Relaxed structures: Ta3Au2

In Ta3Au2, every Ta atom was replaced by Ti, V or Mo. Each began in the structure of Ta3Au2, and the atoms and the lattice relaxed within its symmetry.

Ta3Au2 (I4/mmm), relaxed in HSE12:
{"group": "I4/mmm", "cell": {"a": 3.364, "c": 15.476}, "sites": [["Au", "4e", 0, 0, 0.1995], ["Ta", "2a", 0, 0, 0], ["Ta", "4e", 0, 0, 0.3978]]}

Ti3Au2 (I4/mmm), unstable to distortion according to a learned potential, relaxed in r2SCAN:
{"group": "I4/mmm", "cell": {"a": 3.303, "c": 15.568}, "sites": [["Au", "4e", 0, 0, 0.1944], ["Ti", "2a", 0, 0, 0], ["Ti", "4e", 0, 0, 0.395]]}

Ti3Au2 (I4/mmm), unstable to distortion according to a learned potential, relaxed in PBEsol:
{"group": "I4/mmm", "cell": {"a": 3.278, "c": 15.386}, "sites": [["Au", "4e", 0, 0, 0.1947], ["Ti", "2a", 0, 0, 0], ["Ti", "4e", 0, 0, 0.3959]]}

Ti3Au2 (I4/mmm), unstable to distortion according to a learned potential, relaxed in HSE06:
{"group": "I4/mmm", "cell": {"a": 3.262, "c": 15.889}, "sites": [["Au", "4e", 0, 0, 0.1948], ["Ti", "2a", 0, 0, 0], ["Ti", "4e", 0, 0, 0.3942]]}

Ti3Au2 (I4/mmm), unstable to distortion according to a learned potential, relaxed in HSE12:
{"group": "I4/mmm", "cell": {"a": 3.25, "c": 15.951}, "sites": [["Au", "4e", 0, 0, 0.1949], ["Ti", "2a", 0, 0, 0], ["Ti", "4e", 0, 0, 0.3942]]}

V3Au2 (I4/mmm), relaxed in HSE06:
{"group": "I4/mmm", "cell": {"a": 3.063, "c": 15.634}, "sites": [["Au", "4e", 0, 0, 0.1885], ["V", "2a", 0, 0, 0], ["V", "4e", 0, 0, 0.4146]]}

V3Au2 (I4/mmm), relaxed in HSE12:
{"group": "I4/mmm", "cell": {"a": 3.059, "c": 15.601}, "sites": [["Au", "4e", 0, 0, 0.1885], ["V", "2a", 0, 0, 0], ["V", "4e", 0, 0, 0.4146]]}

Mo3Au2 (I4/mmm), unstable to distortion according to a learned potential, relaxed in HSE12:
{"group": "I4/mmm", "cell": {"a": 3.347, "c": 14.641}, "sites": [["Au", "4e", 0, 0, 0.1973], ["Mo", "2a", 0, 0, 0], ["Mo", "4e", 0, 0, 0.4155]]}

V3Au2 (I4/mmm), held on the lattice of Ta3Au2, spin-polarized, relaxed in r2SCAN (doubtful):
{"group": "I4/mmm", "cell": {"a": 3.38, "c": 15.369}, "sites": [["Au", "4e", 0, 0, 0.1901], ["V", "2a", 0, 0, 0], ["V", "4e", 0, 0, 0.4139]]}

V3Au2 (I4/mmm), held on the lattice of Ta3Au2, spin-polarized, relaxed in PBEsol:
{"group": "I4/mmm", "cell": {"a": 3.366, "c": 15.206}, "sites": [["Au", "4e", 0, 0, 0.1898], ["V", "2a", 0, 0, 0], ["V", "4e", 0, 0, 0.4107]]}
